Computed properties of Zr6AlSn (P4/mmm)

This crystal was built from Sc6AlSn (P4/mmm) by replacing Sc by Zr.

Our DFT code relaxed the cell in r2SCAN, with our DFT code's soft PAW datasets, plane waves to 500 eV, Gaussian smearing of 0.1 eV. A copy was also relaxed with PBEsol (our DFT code).

Computing times, on virtual CPUs of a shared AMD EPYC server
Method | k-points | One run
r2SCAN (our DFT code) | 9×9×5 | 55 s on 1 CPU
PBEsol (our DFT code) | 9×9×5 | 28 s on 1 CPU
SCAN (VASP) | 9×9×5 | not given
HSE06 (our DFT code) | 7×7×4 | 53 s on 4 CPUs
One run is the wall time to compute the 8-atom cell from scratch, at fixed geometry with those k-points, plus any analysis of its bands, orbitals and charges, which differs between methods.

The resistivity is only the part that phonons cause in a perfect, ordered crystal, by the Boltzmann equation with harmonic phonons and no thermal expansion. In tests, half of 74 compounds measured 1.1 to 2 times r2SCAN's value, or 1.2 to 2.1 times PBEsol's, in part from their defects. A quarter measured more, carbides often several times as much, and a few about a third less than was computed. With a mean free path under about 3 nm a real metal's resistivity begins to saturate. That is left out, and may be why PBEsol puts titanium's and vanadium's about 25% high. Vanadium's is 60% high in r2SCAN, which makes its coupling too strong. The mean over directions is the inverse of the mean conductivity, and is near a polycrystal's value.

The crystal is tetragonal (P4/mmm). Its primitive cell in POSCAR format:
Zr6AlSn
1.0
4.377 0 0
0 4.377 0
0 0 9.023
Al Zr Sn
1 6 1
Direct
0.5 0.5 0
0 0 0
0 0 0.5
0 0.5 0.2407
0 0.5 0.7593
0.5 0 0.2407
0.5 0 0.7593
0.5 0.5 0.5

Property | r2SCAN | PBEsol
Formation energy (eV/atom) | −0.361 | −0.373
Volume per atom (Å³) | 21.61 | 20.86
Resistivity from phonons at 300 K (mean over directions), in μΩ cm | 70.7 | 61.0
Bulk modulus (GPa) | n/a | 108

It has no band gap in r2SCAN, and the states at the Fermi level are mainly Zr d. It has none in HSE06 either.

At 0 K, r2SCAN finds no imaginary vibration in a supercell of 144 atoms, though the machine-learned potential PET-OMAD-S finds it unstable, with imaginary vibration in a supercell of 32 atoms (down to 30i cm⁻¹).